Relaxed structures: PbMg5S3Se3

Hydrostatic pressure was applied to PbMg5S3Se3. The atoms and the lattice relaxed at each pressure.

PbMg5S3Se3 (Cm), relaxed in MS2 (VASP):
{"group": "Cm", "cell": {"a": 15.051, "b": 4.183, "c": 10.068, "beta": 100.8}, "sites": [["Mg", "2a", 0.049, 0, 0.6012], ["Mg", "2a", 0.1179, 0, 0.2306], ["Mg", "2a", 0.2138, 0.5, 0.9365], ["Mg", "2a", 0.2791, 0.5, 0.5431], ["Mg", "2a", 0.4002, 0, 0.2912], ["Pb", "2a", 0.424, 0, 0.9124], ["S", "2a", 0.0347, 0.5, 0.1888], ["S", "2a", 0.3234, 0.5, 0.7861], ["S", "2a", 0.4084, 0.5, 0.4273], ["Se", "2a", 0.0653, 0.5, 0.756], ["Se", "2a", 0.1853, 0, 0.4812], ["Se", "2a", 0.2507, 0, 0.0939]]}

PbMg5S3Se3 (Cm), relaxed in LDA (SIESTA):
{"group": "Cm", "cell": {"a": 14.888, "b": 4.178, "c": 9.966, "beta": 100.21}, "sites": [["Mg", "2a", 0.0481, 0, 0.604], ["Mg", "2a", 0.1179, 0, 0.2306], ["Mg", "2a", 0.2123, 0.5, 0.9383], ["Mg", "2a", 0.2788, 0.5, 0.543], ["Mg", "2a", 0.4003, 0, 0.2902], ["Pb", "2a", 0.4223, 0, 0.9134], ["S", "2a", 0.0356, 0.5, 0.1834], ["S", "2a", 0.324, 0.5, 0.7866], ["S", "2a", 0.4096, 0.5, 0.4259], ["Se", "2a", 0.0651, 0.5, 0.757], ["Se", "2a", 0.1854, 0, 0.4816], ["Se", "2a", 0.2523, 0, 0.0943]]}

PbMg5S3Se3 (Cm), at 2 GPa, relaxed in r2SCAN (VASP):
{"group": "Cm", "cell": {"a": 14.882, "b": 4.127, "c": 9.978, "beta": 100.53}, "sites": [["Mg", "2a", 0.0492, 0, 0.6013], ["Mg", "2a", 0.1186, 0, 0.231], ["Mg", "2a", 0.2119, 0.5, 0.9375], ["Mg", "2a", 0.2794, 0.5, 0.5428], ["Mg", "2a", 0.4, 0, 0.2909], ["Pb", "2a", 0.4234, 0, 0.9128], ["S", "2a", 0.0354, 0.5, 0.1879], ["S", "2a", 0.322, 0.5, 0.7854], ["S", "2a", 0.4093, 0.5, 0.4271], ["Se", "2a", 0.0653, 0.5, 0.7558], ["Se", "2a", 0.1856, 0, 0.4808], ["Se", "2a", 0.2516, 0, 0.0948]]}

PbMg5S3Se3 (Cm), at 2 GPa, relaxed in PBEsol (VASP):
{"group": "Cm", "cell": {"a": 14.756, "b": 4.133, "c": 9.917, "beta": 99.73}, "sites": [["Mg", "2a", 0.0484, 0, 0.6038], ["Mg", "2a", 0.1183, 0, 0.2312], ["Mg", "2a", 0.2101, 0.5, 0.9401], ["Mg", "2a", 0.2796, 0.5, 0.5425], ["Mg", "2a", 0.4011, 0, 0.2905], ["Pb", "2a", 0.4203, 0, 0.9137], ["S", "2a", 0.0365, 0.5, 0.1817], ["S", "2a", 0.3219, 0.5, 0.7856], ["S", "2a", 0.4112, 0.5, 0.4257], ["Se", "2a", 0.0646, 0.5, 0.7574], ["Se", "2a", 0.186, 0, 0.4806], ["Se", "2a", 0.2536, 0, 0.0956]]}

PbMg5S3Se3 (Cm), at 2 GPa, relaxed in MS2 (VASP):
{"group": "Cm", "cell": {"a": 14.842, "b": 4.126, "c": 9.949, "beta": 100.29}, "sites": [["Mg", "2a", 0.0483, 0, 0.6026], ["Mg", "2a", 0.1189, 0, 0.2307], ["Mg", "2a", 0.2123, 0.5, 0.9374], ["Mg", "2a", 0.2791, 0.5, 0.5419], ["Mg", "2a", 0.4008, 0, 0.2904], ["Pb", "2a", 0.4222, 0, 0.9147], ["S", "2a", 0.0362, 0.5, 0.1865], ["S", "2a", 0.3223, 0.5, 0.7845], ["S", "2a", 0.4095, 0.5, 0.4264], ["Se", "2a", 0.0646, 0.5, 0.7575], ["Se", "2a", 0.185, 0, 0.481], ["Se", "2a", 0.2525, 0, 0.0947]]}

PbMg5S3Se3 (Cm), at 2 GPa, relaxed in LDA (SIESTA):
{"group": "Cm", "cell": {"a": 14.657, "b": 4.126, "c": 9.847, "beta": 99.36}, "sites": [["Mg", "2a", 0.0472, 0, 0.6054], ["Mg", "2a", 0.118, 0, 0.2319], ["Mg", "2a", 0.2102, 0.5, 0.941], ["Mg", "2a", 0.2791, 0.5, 0.5421], ["Mg", "2a", 0.4007, 0, 0.2892], ["Pb", "2a", 0.4204, 0, 0.9144], ["S", "2a", 0.0371, 0.5, 0.1794], ["S", "2a", 0.3228, 0.5, 0.7852], ["S", "2a", 0.4115, 0.5, 0.4247], ["Se", "2a", 0.0654, 0.5, 0.7577], ["Se", "2a", 0.1856, 0, 0.4814], ["Se", "2a", 0.2538, 0, 0.0958]]}

PbMg5S3Se3 (Cm), at 4 GPa, relaxed in r2SCAN (VASP):
{"group": "Cm", "cell": {"a": 14.704, "b": 4.073, "c": 9.879, "beta": 100.02}, "sites": [["Mg", "2a", 0.0488, 0, 0.6024], ["Mg", "2a", 0.1195, 0, 0.2314], ["Mg", "2a", 0.2101, 0.5, 0.9391], ["Mg", "2a", 0.2798, 0.5, 0.5419], ["Mg", "2a", 0.4007, 0, 0.29], ["Pb", "2a", 0.4215, 0, 0.9141], ["S", "2a", 0.0366, 0.5, 0.1849], ["S", "2a", 0.3204, 0.5, 0.7842], ["S", "2a", 0.4107, 0.5, 0.4266], ["Se", "2a", 0.0648, 0.5, 0.7571], ["Se", "2a", 0.1855, 0, 0.4805], ["Se", "2a", 0.2532, 0, 0.096]]}

PbMg5S3Se3 (Cm), at 4 GPa, relaxed in PBEsol (VASP):
{"group": "Cm", "cell": {"a": 14.54, "b": 4.073, "c": 9.816, "beta": 98.72}, "sites": [["Mg", "2a", 0.0497, 0, 0.6055], ["Mg", "2a", 0.118, 0, 0.2336], ["Mg", "2a", 0.2049, 0.5, 0.9462], ["Mg", "2a", 0.2821, 0.5, 0.5419], ["Mg", "2a", 0.4029, 0, 0.2883], ["Pb", "2a", 0.416, 0, 0.9129], ["S", "2a", 0.0384, 0.5, 0.1731], ["S", "2a", 0.3168, 0.5, 0.7849], ["S", "2a", 0.4156, 0.5, 0.4246], ["Se", "2a", 0.0638, 0.5, 0.7585], ["Se", "2a", 0.1879, 0, 0.4797], ["Se", "2a", 0.2555, 0, 0.0991]]}

PbMg5S3Se3 (Cm), at 4 GPa, relaxed in MS2 (VASP):
{"group": "Cm", "cell": {"a": 14.668, "b": 4.071, "c": 9.852, "beta": 99.78}, "sites": [["Mg", "2a", 0.0479, 0, 0.6038], ["Mg", "2a", 0.1196, 0, 0.2313], ["Mg", "2a", 0.2106, 0.5, 0.939], ["Mg", "2a", 0.2794, 0.5, 0.5409], ["Mg", "2a", 0.4015, 0, 0.2894], ["Pb", "2a", 0.4205, 0, 0.9159], ["S", "2a", 0.0374, 0.5, 0.1832], ["S", "2a", 0.3208, 0.5, 0.7832], ["S", "2a", 0.411, 0.5, 0.4259], ["Se", "2a", 0.0643, 0.5, 0.7588], ["Se", "2a", 0.1848, 0, 0.4807], ["Se", "2a", 0.254, 0, 0.0961]]}

PbMg5S3Se3 (Cm), at 4 GPa, relaxed in LDA (SIESTA):
{"group": "Cm", "cell": {"a": 13.822, "b": 4.118, "c": 9.688, "beta": 93.6}, "sites": [["Mg", "2a", 0.0656, 0, 0.6043], ["Mg", "2a", 0.0968, 0, 0.2524], ["Mg", "2a", 0.1815, 0.5, 0.9695], ["Mg", "2a", 0.2968, 0.5, 0.5524], ["Mg", "2a", 0.3896, 0, 0.2885], ["Pb", "2a", 0.4063, 0, 0.9093], ["S", "2a", 0.0383, 0.5, 0.1527], ["S", "2a", 0.3082, 0.5, 0.7931], ["S", "2a", 0.4394, 0.5, 0.4148], ["Se", "2a", 0.0675, 0.5, 0.7459], ["Se", "2a", 0.2139, 0, 0.4625], ["Se", "2a", 0.248, 0, 0.1029]]}

PbMg5S3Se3 (Cm), at 8 GPa, relaxed in r2SCAN (VASP):
{"group": "Cm", "cell": {"a": 13.342, "b": 4.042, "c": 9.676, "beta": 93.11}, "sites": [["Mg", "2a", 0.0276, 0, 0.3765], ["Mg", "2a", 0.0854, 0, 0.7414], ["Mg", "2a", 0.1929, 0.5, 0.0323], ["Mg", "2a", 0.2651, 0.5, 0.4369], ["Mg", "2a", 0.3744, 0, 0.7015], ["Pb", "2a", 0.4264, 0, 0.0858], ["S", "2a", 0.0384, 0.5, 0.8492], ["S", "2a", 0.3564, 0.5, 0.2342], ["S", "2a", 0.4282, 0.5, 0.5827], ["Se", "2a", 0.1055, 0.5, 0.2604], ["Se", "2a", 0.1987, 0, 0.5471], ["Se", "2a", 0.2528, 0, 0.9036]]}

PbMg5S3Se3 (Cm), at 8 GPa, relaxed in PBEsol (VASP):
{"group": "Cm", "cell": {"a": 13.333, "b": 3.958, "c": 9.721, "beta": 94.3}, "sites": [["Mg", "2a", 0.0267, 0, 0.376], ["Mg", "2a", 0.0852, 0, 0.7416], ["Mg", "2a", 0.1946, 0.5, 0.0349], ["Mg", "2a", 0.2659, 0.5, 0.4359], ["Mg", "2a", 0.3743, 0, 0.7024], ["Pb", "2a", 0.4269, 0, 0.0849], ["S", "2a", 0.0371, 0.5, 0.8546], ["S", "2a", 0.3537, 0.5, 0.2325], ["S", "2a", 0.4293, 0.5, 0.5798], ["Se", "2a", 0.1067, 0.5, 0.2593], ["Se", "2a", 0.1975, 0, 0.5494], ["Se", "2a", 0.2539, 0, 0.9004]]}

PbMg5S3Se3 (Cm), at 8 GPa, relaxed in MS2 (VASP):
{"group": "Cm", "cell": {"a": 13.333, "b": 4.015, "c": 9.68, "beta": 93.59}, "sites": [["Mg", "2a", 0.0268, 0, 0.3757], ["Mg", "2a", 0.0853, 0, 0.7414], ["Mg", "2a", 0.1944, 0.5, 0.0341], ["Mg", "2a", 0.2649, 0.5, 0.4367], ["Mg", "2a", 0.3748, 0, 0.7022], ["Pb", "2a", 0.4269, 0, 0.0848], ["S", "2a", 0.0386, 0.5, 0.8509], ["S", "2a", 0.3551, 0.5, 0.2338], ["S", "2a", 0.4282, 0.5, 0.5818], ["Se", "2a", 0.1055, 0.5, 0.26], ["Se", "2a", 0.1979, 0, 0.5476], ["Se", "2a", 0.2534, 0, 0.9026]]}

PbMg5S3Se3 (Cm), at 8 GPa, relaxed in LDA (SIESTA):
{"group": "Cm", "cell": {"a": 13.278, "b": 3.958, "c": 9.675, "beta": 94.13}, "sites": [["Mg", "2a", 0.0266, 0, 0.3753], ["Mg", "2a", 0.0848, 0, 0.7417], ["Mg", "2a", 0.1958, 0.5, 0.0357], ["Mg", "2a", 0.2655, 0.5, 0.4367], ["Mg", "2a", 0.3745, 0, 0.7022], ["Pb", "2a", 0.4271, 0, 0.0843], ["S", "2a", 0.0374, 0.5, 0.8546], ["S", "2a", 0.3536, 0.5, 0.2324], ["S", "2a", 0.4291, 0.5, 0.58], ["Se", "2a", 0.1065, 0.5, 0.2595], ["Se", "2a", 0.1971, 0, 0.5489], ["Se", "2a", 0.2535, 0, 0.9004]]}
